Ga5AlSbAs5 (Pm)

This crystal was built from Ga5AlPAs5 (Pm; itself made from GaAs by substitution) by replacing P by Sb.

How was it computed?
The geometry is from PBE (VASP, 520 eV cutoff) under symmetry constraints. Single-point runs followed with MS2 (GPAW). Values from the machine-learned potential PET-OMat-S follow a separate relaxation.

Computing times, on virtual CPUs of a shared server
Method | k-points | One run
PBE (VASP) | 4×6×3 | not given
MS2 (GPAW) | 4×6×3 | 16 min on 8 CPUs
PET-OMat-S | n/a | under 1 s on 1 CPU
One run is the wall time to compute the 12-atom cell from scratch, at fixed geometry with those k-points, plus any analysis of its bands, orbitals and charges, which differs between methods.

Where are the atoms?
The crystal is monoclinic, Pm (No. 6), with a = 7.146 Å, b = 4.126 Å, c = 10.101 Å, β = 90.0°. Its sites are Al 1a (0.349, 0, 0.6776); Sb 1b (0.167, 1/2, 0.5824); Ga 1a (0.997, 0, 0.9960), 1b (0.166, 1/2, 0.3198), 1b (0.502, 1/2, 0.0040), 1a (0.666, 0, 0.3337), 1b (0.821, 1/2, 0.6699); As 1b (0.502, 1/2, 0.2502), 1a (0.666, 0, 0.5836), 1b (0.830, 1/2, 0.9163), 1a (0.996, 0, 0.2433), 1a (0.336, 0, 0.9233). Al has 2 As at 2.46 to 2.48 and 2 Sb at 2.62 Å.

What is known of its stability?
At 0 K, PET-OMat-S finds no imaginary vibration in a supercell of 24 atoms.

What does the calculation predict?
Property | PBE | PET-OMat-S | MS2
Band gap (eV) | 0.00 | n/a | 0.29
Formation energy (eV/atom) | −0.309 | −0.296 | n/a
Volume per atom (Å³) | 24.82 | 24.84 | n/a
Bulk modulus (GPa) | n/a | 56 | n/a

It has no band gap in PBE.